Relaxed structures: SnGeSi8

A uniaxial stress strained SnGeSi8 along [001]. Positive strain is tensile. Indices refer to the conventional cell of the ordered crystal (Imm2). On the tetragonal axes of the simpler crystal in which Si and Ge aren't told apart, [001] is of the type <001>. The atoms and the rest of the lattice relaxed, so that the only stress is the imposed one.

SnGeSi8 (Imm2), relaxed in PBEsol (VASP):
{"group": "Imm2", "cell": {"a": 3.933, "b": 3.933, "c": 27.845}, "sites": [["Ge", "2b", 0, 0.5, 0.6963], ["Si", "2a", 0, 0, 0.1466], ["Si", "2a", 0, 0, 0.5512], ["Si", "2a", 0, 0, 0.7461], ["Si", "2a", 0, 0, 0.9555], ["Si", "2b", 0, 0.5, 0.099], ["Si", "2b", 0, 0.5, 0.293], ["Si", "2b", 0, 0.5, 0.5033], ["Si", "2b", 0, 0.5, 0.9083], ["Sn", "2a", 0, 0, 0.3507]]}

SnGeSi8 (Imm2), relaxed in SCAN+rVV10 (VASP):
{"group": "Imm2", "cell": {"a": 3.92, "b": 3.921, "c": 27.803}, "sites": [["Ge", "2a", 0, 0, 0.3036], ["Si", "2a", 0, 0, 0.0917], ["Si", "2a", 0, 0, 0.4967], ["Si", "2a", 0, 0, 0.7071], ["Si", "2a", 0, 0, 0.9009], ["Si", "2b", 0, 0.5, 0.3533], ["Si", "2b", 0, 0.5, 0.5446], ["Si", "2b", 0, 0.5, 0.7539], ["Si", "2b", 0, 0.5, 0.9488], ["Sn", "2b", 0, 0.5, 0.1494]]}

SnGeSi8 (Imm2), -1% uniaxial strain along [001], relaxed in HSE06 (VASP):
{"group": "Imm2", "cell": {"a": 3.94, "b": 3.94, "c": 27.643}, "sites": [["Ge", "2b", 0, 0.5, 0.3037], ["Si", "2a", 0, 0, 0.3534], ["Si", "2a", 0, 0, 0.5446], ["Si", "2a", 0, 0, 0.7538], ["Si", "2a", 0, 0, 0.9489], ["Si", "2b", 0, 0.5, 0.0917], ["Si", "2b", 0, 0.5, 0.4967], ["Si", "2b", 0, 0.5, 0.7069], ["Si", "2b", 0, 0.5, 0.901], ["Sn", "2a", 0, 0, 0.1493]]}

SnGeSi8 (Imm2), -1% uniaxial strain along [001], relaxed in PBEsol (VASP):
{"group": "Imm2", "cell": {"a": 3.944, "b": 3.944, "c": 27.567}, "sites": [["Ge", "2a", 0, 0, 0.6963], ["Si", "2a", 0, 0, 0.099], ["Si", "2a", 0, 0, 0.293], ["Si", "2a", 0, 0, 0.5034], ["Si", "2a", 0, 0, 0.9084], ["Si", "2b", 0, 0.5, 0.1466], ["Si", "2b", 0, 0.5, 0.5512], ["Si", "2b", 0, 0.5, 0.746], ["Si", "2b", 0, 0.5, 0.9555], ["Sn", "2b", 0, 0.5, 0.3507]]}

SnGeSi8 (Imm2), -1% uniaxial strain along [001], relaxed in r2SCAN (VASP):
{"group": "Imm2", "cell": {"a": 3.947, "b": 3.947, "c": 27.634}, "sites": [["Ge", "2a", 0, 0, 0.3037], ["Si", "2a", 0, 0, 0.0917], ["Si", "2a", 0, 0, 0.4966], ["Si", "2a", 0, 0, 0.7071], ["Si", "2a", 0, 0, 0.9009], ["Si", "2b", 0, 0.5, 0.3534], ["Si", "2b", 0, 0.5, 0.5445], ["Si", "2b", 0, 0.5, 0.754], ["Si", "2b", 0, 0.5, 0.9488], ["Sn", "2b", 0, 0.5, 0.1493]]}

SnGeSi8 (Imm2), -1% uniaxial strain along [001], relaxed in SCAN+rVV10 (VASP):
{"group": "Imm2", "cell": {"a": 3.931, "b": 3.932, "c": 27.526}, "sites": [["Ge", "2b", 0, 0.5, 0.6964], ["Si", "2a", 0, 0, 0.1467], ["Si", "2a", 0, 0, 0.5512], ["Si", "2a", 0, 0, 0.7461], ["Si", "2a", 0, 0, 0.9554], ["Si", "2b", 0, 0.5, 0.0992], ["Si", "2b", 0, 0.5, 0.2928], ["Si", "2b", 0, 0.5, 0.5034], ["Si", "2b", 0, 0.5, 0.9083], ["Sn", "2a", 0, 0, 0.3505]]}

SnGeSi8 (Imm2), +1% uniaxial strain along [001], relaxed in HSE06 (VASP):
{"group": "Imm2", "cell": {"a": 3.919, "b": 3.919, "c": 28.202}, "sites": [["Ge", "2b", 0, 0.5, 0.3036], ["Si", "2a", 0, 0, 0.3534], ["Si", "2a", 0, 0, 0.5447], ["Si", "2a", 0, 0, 0.7538], ["Si", "2a", 0, 0, 0.9489], ["Si", "2b", 0, 0.5, 0.0918], ["Si", "2b", 0, 0.5, 0.4967], ["Si", "2b", 0, 0.5, 0.7068], ["Si", "2b", 0, 0.5, 0.901], ["Sn", "2a", 0, 0, 0.1493]]}

SnGeSi8 (Imm2), +1% uniaxial strain along [001], relaxed in PBEsol (VASP):
{"group": "Imm2", "cell": {"a": 3.922, "b": 3.922, "c": 28.124}, "sites": [["Ge", "2b", 0, 0.5, 0.6963], ["Si", "2a", 0, 0, 0.1467], ["Si", "2a", 0, 0, 0.5512], ["Si", "2a", 0, 0, 0.7461], ["Si", "2a", 0, 0, 0.9554], ["Si", "2b", 0, 0.5, 0.099], ["Si", "2b", 0, 0.5, 0.293], ["Si", "2b", 0, 0.5, 0.5033], ["Si", "2b", 0, 0.5, 0.9083], ["Sn", "2a", 0, 0, 0.3507]]}

SnGeSi8 (Imm2), +1% uniaxial strain along [001], relaxed in r2SCAN (VASP):
{"group": "Imm2", "cell": {"a": 3.925, "b": 3.925, "c": 28.192}, "sites": [["Ge", "2a", 0, 0, 0.3037], ["Si", "2a", 0, 0, 0.0917], ["Si", "2a", 0, 0, 0.4967], ["Si", "2a", 0, 0, 0.707], ["Si", "2a", 0, 0, 0.9009], ["Si", "2b", 0, 0.5, 0.3533], ["Si", "2b", 0, 0.5, 0.5446], ["Si", "2b", 0, 0.5, 0.7539], ["Si", "2b", 0, 0.5, 0.9488], ["Sn", "2b", 0, 0.5, 0.1493]]}

SnGeSi8 (Imm2), +1% uniaxial strain along [001], relaxed in SCAN+rVV10 (VASP):
{"group": "Imm2", "cell": {"a": 3.909, "b": 3.91, "c": 28.083}, "sites": [["Ge", "2a", 0, 0, 0.3037], ["Si", "2a", 0, 0, 0.0917], ["Si", "2a", 0, 0, 0.4967], ["Si", "2a", 0, 0, 0.707], ["Si", "2a", 0, 0, 0.9009], ["Si", "2b", 0, 0.5, 0.3533], ["Si", "2b", 0, 0.5, 0.5446], ["Si", "2b", 0, 0.5, 0.7539], ["Si", "2b", 0, 0.5, 0.9488], ["Sn", "2b", 0, 0.5, 0.1493]]}

SnGeSi8 (Imm2), +2% uniaxial strain along [001], relaxed in HSE06 (VASP):
{"group": "Imm2", "cell": {"a": 3.909, "b": 3.909, "c": 28.481}, "sites": [["Ge", "2b", 0, 0.5, 0.3036], ["Si", "2a", 0, 0, 0.3533], ["Si", "2a", 0, 0, 0.5447], ["Si", "2a", 0, 0, 0.7538], ["Si", "2a", 0, 0, 0.9489], ["Si", "2b", 0, 0.5, 0.0919], ["Si", "2b", 0, 0.5, 0.4968], ["Si", "2b", 0, 0.5, 0.7068], ["Si", "2b", 0, 0.5, 0.901], ["Sn", "2a", 0, 0, 0.1493]]}

SnGeSi8 (Imm2), +2% uniaxial strain along [001], relaxed in PBEsol (VASP):
{"group": "Imm2", "cell": {"a": 3.911, "b": 3.911, "c": 28.402}, "sites": [["Ge", "2b", 0, 0.5, 0.6964], ["Si", "2a", 0, 0, 0.1467], ["Si", "2a", 0, 0, 0.5511], ["Si", "2a", 0, 0, 0.7461], ["Si", "2a", 0, 0, 0.9554], ["Si", "2b", 0, 0.5, 0.099], ["Si", "2b", 0, 0.5, 0.2931], ["Si", "2b", 0, 0.5, 0.5033], ["Si", "2b", 0, 0.5, 0.9082], ["Sn", "2a", 0, 0, 0.3507]]}

SnGeSi8 (Imm2), +2% uniaxial strain along [001], relaxed in r2SCAN (VASP):
{"group": "Imm2", "cell": {"a": 3.915, "b": 3.915, "c": 28.471}, "sites": [["Ge", "2a", 0, 0, 0.3037], ["Si", "2a", 0, 0, 0.0918], ["Si", "2a", 0, 0, 0.4967], ["Si", "2a", 0, 0, 0.707], ["Si", "2a", 0, 0, 0.9009], ["Si", "2b", 0, 0.5, 0.3533], ["Si", "2b", 0, 0.5, 0.5446], ["Si", "2b", 0, 0.5, 0.7539], ["Si", "2b", 0, 0.5, 0.9488], ["Sn", "2b", 0, 0.5, 0.1493]]}

SnGeSi8 (Imm2), +2% uniaxial strain along [001], relaxed in SCAN+rVV10 (VASP):
{"group": "Imm2", "cell": {"a": 3.898, "b": 3.9, "c": 28.361}, "sites": [["Ge", "2a", 0, 0, 0.3038], ["Si", "2a", 0, 0, 0.0917], ["Si", "2a", 0, 0, 0.4967], ["Si", "2a", 0, 0, 0.707], ["Si", "2a", 0, 0, 0.9009], ["Si", "2b", 0, 0.5, 0.3533], ["Si", "2b", 0, 0.5, 0.5446], ["Si", "2b", 0, 0.5, 0.7539], ["Si", "2b", 0, 0.5, 0.9488], ["Sn", "2b", 0, 0.5, 0.1493]]}

SnGeSi8 (Imm2), +2% uniaxial strain along [001], other dimensions held, relaxed in HSE06 (VASP):
{"group": "Imm2", "cell": {"a": 3.929, "b": 3.929, "c": 28.481}, "sites": [["Ge", "2a", 0, 0, 0.6964], ["Si", "2a", 0, 0, 0.099], ["Si", "2a", 0, 0, 0.2932], ["Si", "2a", 0, 0, 0.5032], ["Si", "2a", 0, 0, 0.9081], ["Si", "2b", 0, 0.5, 0.1467], ["Si", "2b", 0, 0.5, 0.5511], ["Si", "2b", 0, 0.5, 0.7462], ["Si", "2b", 0, 0.5, 0.9553], ["Sn", "2b", 0, 0.5, 0.3507]]}

SnGeSi8 (Imm2), +2% uniaxial strain along [001], other dimensions held, relaxed in PBEsol (VASP):
{"group": "Imm2", "cell": {"a": 3.933, "b": 3.933, "c": 28.402}, "sites": [["Ge", "2a", 0, 0, 0.6964], ["Si", "2a", 0, 0, 0.099], ["Si", "2a", 0, 0, 0.2931], ["Si", "2a", 0, 0, 0.5033], ["Si", "2a", 0, 0, 0.9082], ["Si", "2b", 0, 0.5, 0.1467], ["Si", "2b", 0, 0.5, 0.5511], ["Si", "2b", 0, 0.5, 0.7461], ["Si", "2b", 0, 0.5, 0.9554], ["Sn", "2b", 0, 0.5, 0.3507]]}

SnGeSi8 (Imm2), +2% uniaxial strain along [001], other dimensions held, relaxed in r2SCAN (VASP):
{"group": "Imm2", "cell": {"a": 3.936, "b": 3.936, "c": 28.471}, "sites": [["Ge", "2a", 0, 0, 0.3037], ["Si", "2a", 0, 0, 0.0918], ["Si", "2a", 0, 0, 0.4967], ["Si", "2a", 0, 0, 0.7069], ["Si", "2a", 0, 0, 0.9009], ["Si", "2b", 0, 0.5, 0.3533], ["Si", "2b", 0, 0.5, 0.5446], ["Si", "2b", 0, 0.5, 0.7539], ["Si", "2b", 0, 0.5, 0.9488], ["Sn", "2b", 0, 0.5, 0.1493]]}

SnGeSi8 (Imm2), +2% uniaxial strain along [001], other dimensions held, relaxed in SCAN+rVV10 (VASP):
{"group": "Imm2", "cell": {"a": 3.92, "b": 3.92, "c": 28.361}, "sites": [["Ge", "2b", 0, 0.5, 0.3038], ["Si", "2a", 0, 0, 0.3533], ["Si", "2a", 0, 0, 0.5446], ["Si", "2a", 0, 0, 0.7539], ["Si", "2a", 0, 0, 0.9488], ["Si", "2b", 0, 0.5, 0.0917], ["Si", "2b", 0, 0.5, 0.4967], ["Si", "2b", 0, 0.5, 0.707], ["Si", "2b", 0, 0.5, 0.9009], ["Sn", "2a", 0, 0, 0.1492]]}
